Relaxed structures: Ti2AlC

In Ti2AlC, every Ti atom was replaced by V, Cr, Zr or Nb. Each began in the structure of Ti2AlC, and the atoms and the lattice relaxed within its symmetry.

Cr2AlC (P63/mmc), relaxed in PBEsol (Quantum ESPRESSO):
{"group": "P6_3/mmc", "cell": {"a": 2.812, "c": 12.596}, "sites": [["Al", "2d", "1/3", "2/3", 0.75], ["C", "2a", 0, 0, 0], ["Cr", "4f", "1/3", "2/3", 0.0844]]}
